Relaxed structures: NaLiNb2O6

One point defect at a time was put into NaLiNb2O6: Li vacancy; Na vacancy; Li-on-Nb antisite (site 2 of 2). The perfect cell has 40 atoms. Its lattice was held, and the atoms relaxed.

A neutral Li-on-Nb antisite (site 2 of 2) in NaLiNb2O6 (R3), 40-atom cell, spin-polarized, relaxed in PBE (VASP):
{"group": "R3", "cell": {"a": 10.787, "c": 14.005}, "sites": [["Li", "3a", 0, 0, 0.3096], ["Li", "3a", 0, 0, 0.4948], ["Li", "9b", 0.1664, 0.8207, 0.6133], ["Na", "3a", 0, 0, 0.7428], ["Na", "9b", 0.1733, 0.3524, 0.0984], ["Nb", "3a", 0, 0, 0.9999], ["Nb", "9b", 0.0015, 0.5009, 0.4994], ["Nb", "9b", 0.0036, 0.509, 0.9963], ["O", "9b", 0.0007, 0.2005, 0.2284], ["O", "9b", 0.0018, 0.7867, 0.7344], ["O", "9b", 0.0055, 0.7007, 0.2332], ["O", "9b", 0.0113, 0.2913, 0.7268], ["O", "9b", 0.0342, 0.1669, 0.8986], ["O", "9b", 0.0588, 0.8925, 0.3998], ["O", "9b", 0.1638, 0.4917, 0.2519], ["O", "9b", 0.17, 0.1314, 0.062]]}
